Y2In3N5 (R-3m)

This crystal was derived from Y2Sc3N5 (R-3m; itself made from ScN by substitution) by replacing Sc by In.

VASP relaxed the cell in PBEsol, with PBE PAW potentials (N, Y_sv, In_d), a 520 eV cutoff, Gaussian smearing of 0.02 eV. That geometry also served for revPBE (Quantum ESPRESSO). A copy was also relaxed with the machine-learned potential PET-OMat-S+D3(BJ).

Computing times, on virtual CPUs of a shared server
Method | k-points | One run
PBEsol (VASP) | 9×9×9 | not given
revPBE (Quantum ESPRESSO) | 9×9×9 | 4.4 min on 6 CPUs
PET-OMat-S+D3(BJ) | n/a | under 1 s on 1 CPU
One run is the wall time to compute the 10-atom cell from scratch, at fixed geometry with those k-points, plus any analysis of its bands, orbitals and charges, which differs between methods.

The crystal is trigonal (R-3m). Its primitive cell in JSON:
{"lattice_angstrom": [[0.0, -1.6925, 2.9315], [0.0, -1.6925, -2.9315], [13.331, 1.6925, -0.9772]], "species": ["N", "N", "N", "N", "N", "In", "In", "In", "Y", "Y"], "fractional": [[0.6002, 0.3001, 0.9003], [0.7993, 0.8996, 0.6989], [0.0, 0.5, 0.5], [0.2007, 0.1004, 0.3011], [0.3998, 0.6999, 0.0997], [0.0, 0.0, 0.0], [0.3996, 0.1998, 0.5994], [0.6004, 0.8002, 0.4006], [0.1998, 0.5999, 0.7997], [0.8002, 0.4001, 0.2003]]}

At 0 K, PET-OMat-S+D3(BJ) finds no imaginary vibration in a supercell of 40 atoms.

Property | PBEsol | PET-OMat-S+D3(BJ) | revPBE
Band gap (eV) | 1.17 | n/a | 1.28
Formation energy (eV/atom) | −0.681 | −0.716 | n/a
Volume per atom (Å³) | 13.23 | 13.37 | n/a
Bulk modulus (GPa) | n/a | 165 | n/a

In PBEsol the gap is indirect; the valence edge is mainly N p; the conduction edge is mainly N s and In s.